Relaxed structures: In4Se3S

In In4Se3S, one In atom in 16 (site 2 of 4) was replaced by Zn, Ga or Cd. All runs used one cell of 32 atoms, in which the atoms and the lattice relaxed.

Zn substituting for In (site 2 of 4) in In4Se3S (P3m1), 1 in 16, spin-polarized, relaxed in PBE+D3(BJ) (VASP):
{"group": "P3m1", "cell": {"a": 8.012, "c": 16.136}, "sites": [["In", "1a", 0, 0, 0.5706], ["In", "1c", "2/3", "1/3", 0.0829], ["In", "1c", "2/3", "1/3", 0.9095], ["In", "3d", 0.0013, 0.5007, 0.5889], ["In", "3d", 0.0013, 0.5007, 0.4162], ["In", "3d", 0.1671, 0.3343, 0.9092], ["In", "3d", 0.1673, 0.3347, 0.0827], ["S", "1b", "1/3", "2/3", 0.8397], ["S", "3d", 0.3332, 0.1666, 0.8413], ["Se", "1b", "1/3", "2/3", 0.1641], ["Se", "1c", "2/3", "1/3", 0.3375], ["Se", "1c", "2/3", "1/3", 0.668], ["Se", "3d", 0.1616, 0.3231, 0.342], ["Se", "3d", 0.1619, 0.3237, 0.664], ["Se", "3d", 0.3327, 0.1664, 0.1627], ["Zn", "1a", 0, 0, 0.4066]]}

Ga substituting for In (site 2 of 4) in In4Se3S (P3m1), 1 in 16, relaxed in PBE+D3(BJ) (VASP):
{"group": "P3m1", "cell": {"a": 7.967, "c": 16.427}, "sites": [["Ga", "1a", 0, 0, 0.4147], ["In", "1a", 0, 0, 0.5763], ["In", "1c", "2/3", "1/3", 0.08], ["In", "1c", "2/3", "1/3", 0.91], ["In", "3d", 0.1672, 0.3345, 0.9099], ["In", "3d", 0.1673, 0.3345, 0.0802], ["In", "3d", 0.501, 0.0019, 0.5877], ["In", "3d", 0.5022, 0.0044, 0.4184], ["S", "1b", "1/3", "2/3", 0.8404], ["S", "3d", 0.333, 0.1665, 0.842], ["Se", "1b", "1/3", "2/3", 0.1616], ["Se", "1c", "2/3", "1/3", 0.3354], ["Se", "1c", "2/3", "1/3", 0.6686], ["Se", "3d", 0.1596, 0.3192, 0.3431], ["Se", "3d", 0.1631, 0.3263, 0.6631], ["Se", "3d", 0.3331, 0.1666, 0.1598]]}

Cd substituting for In (site 2 of 4) in In4Se3S (P3m1), 1 in 16, spin-polarized, relaxed in PBE+D3(BJ) (VASP):
{"group": "P3m1", "cell": {"a": 8.048, "c": 16.183}, "sites": [["Cd", "1a", 0, 0, 0.4139], ["In", "1a", 0, 0, 0.5839], ["In", "1c", "2/3", "1/3", 0.0823], ["In", "1c", "2/3", "1/3", 0.9092], ["In", "3d", 0.0028, 0.5014, 0.5877], ["In", "3d", 0.0056, 0.5028, 0.4148], ["In", "3d", 0.1667, 0.3334, 0.909], ["In", "3d", 0.1668, 0.3337, 0.0821], ["S", "1b", "1/3", "2/3", 0.8415], ["S", "3d", 0.3335, 0.1667, 0.8416], ["Se", "1b", "1/3", "2/3", 0.1615], ["Se", "1c", "2/3", "1/3", 0.3402], ["Se", "1c", "2/3", "1/3", 0.6651], ["Se", "3d", 0.1661, 0.3321, 0.6673], ["Se", "3d", 0.1676, 0.3352, 0.3369], ["Se", "3d", 0.3331, 0.1665, 0.1615]]}
